Relaxed structures: Li2TaNbO6

Hydrostatic pressure was applied to Li2TaNbO6. The atoms and the lattice relaxed at each pressure.

Li2TaNbO6 (P4/m), unstable to distortion according to a learned potential, relaxed in PBE (VASP):
{"group": "P4/m", "cell": {"a": 5.42, "c": 3.94}, "sites": [["Li", "2f", 0, 0.5, 0.5], ["Nb", "1a", 0, 0, 0], ["O", "1b", 0, 0, 0.5], ["O", "1d", 0.5, 0.5, 0.5], ["O", "4j", 0.1782, 0.3213, 0], ["Ta", "1c", 0.5, 0.5, 0]]}

Li2TaNbO6 (P4/m), at 5 GPa, relaxed in PBE (VASP):
{"group": "P4/m", "cell": {"a": 5.353, "c": 3.912}, "sites": [["Li", "2f", 0, 0.5, 0.5], ["Nb", "1a", 0, 0, 0], ["O", "1b", 0, 0, 0.5], ["O", "1d", 0.5, 0.5, 0.5], ["O", "4j", 0.1729, 0.3265, 0], ["Ta", "1c", 0.5, 0.5, 0]]}

Li2TaNbO6 (P4/m), at 10 GPa, relaxed in PBE (VASP):
{"group": "P4/m", "cell": {"a": 5.296, "c": 3.887}, "sites": [["Li", "2f", 0, 0.5, 0.5], ["Nb", "1a", 0, 0, 0], ["O", "1b", 0, 0, 0.5], ["O", "1d", 0.5, 0.5, 0.5], ["O", "4j", 0.1688, 0.3304, 0], ["Ta", "1c", 0.5, 0.5, 0]]}

Li2TaNbO6 (P4/m), at 20 GPa, relaxed in PBE (VASP):
{"group": "P4/m", "cell": {"a": 5.204, "c": 3.843}, "sites": [["Li", "2f", 0, 0.5, 0.5], ["Nb", "1a", 0, 0, 0], ["O", "1b", 0, 0, 0.5], ["O", "1d", 0.5, 0.5, 0.5], ["O", "4j", 0.163, 0.336, 0], ["Ta", "1c", 0.5, 0.5, 0]]}
